Relaxed structures: InGa3Se3S

One point defect at a time was put into strained InGa3Se3S: S vacancy; Ga vacancy (next to 1 Ga and 3 S). The perfect cell has 32 atoms. Its lattice was held, and the atoms relaxed.

A neutral S vacancy in InGa3Se3S (P3m1), under +2% of biaxial strain in the (0001) plane (on the ordered crystal's own axes), 32-atom cell, relaxed in PBE+D3(BJ):
{"group": "P3m1", "cell": {"a": 7.727, "c": 15.794}, "sites": [["Ga", "1b", "1/3", "2/3", 0.9048], ["Ga", "1c", "2/3", "1/3", 0.4324], ["Ga", "1c", "2/3", "1/3", 0.588], ["Ga", "3d", 0.1625, 0.3251, 0.5881], ["Ga", "3d", 0.166, 0.3319, 0.4304], ["Ga", "3d", 0.3332, 0.1666, 0.9077], ["In", "1b", "1/3", "2/3", 0.0716], ["In", "3d", 0.3333, 0.1666, 0.0738], ["S", "3d", 0.0013, 0.5007, 0.6466], ["Se", "1a", 0, 0, 0.3574], ["Se", "1c", "2/3", "1/3", 0.1612], ["Se", "1c", "2/3", "1/3", 0.836], ["Se", "3d", 0.1653, 0.3307, 0.8344], ["Se", "3d", 0.1675, 0.3351, 0.1606], ["Se", "3d", 0.5009, 0.0018, 0.3596]]}

A neutral Ga vacancy (next to 1 Ga and 3 S) in InGa3Se3S (P3m1), under +2% of biaxial strain in the (0001) plane (on the ordered crystal's own axes), 32-atom cell, spin-polarized, relaxed in PBE+D3(BJ):
{"group": "P3m1", "cell": {"a": 7.727, "c": 15.794}, "sites": [["Ga", "1a", 0, 0, 0.3637], ["Ga", "1c", "2/3", "1/3", 0.9072], ["Ga", "3d", 0.012, 0.506, 0.4427], ["Ga", "3d", 0.1648, 0.3296, 0.907], ["Ga", "3d", 0.5104, 0.0207, 0.6016], ["In", "1c", "2/3", "1/3", 0.0738], ["In", "3d", "1/6", "1/3", 0.0743], ["S", "1b", "1/3", "2/3", 0.6442], ["S", "3d", 0.3247, 0.1624, 0.6405], ["Se", "1a", 0, 0, 0.1651], ["Se", "1a", 0, 0, 0.8328], ["Se", "1b", "1/3", "2/3", 0.3616], ["Se", "3d", 0.0002, 0.5001, 0.1617], ["Se", "3d", 0.0005, 0.5002, 0.8366], ["Se", "3d", 0.3558, 0.1779, 0.358]]}
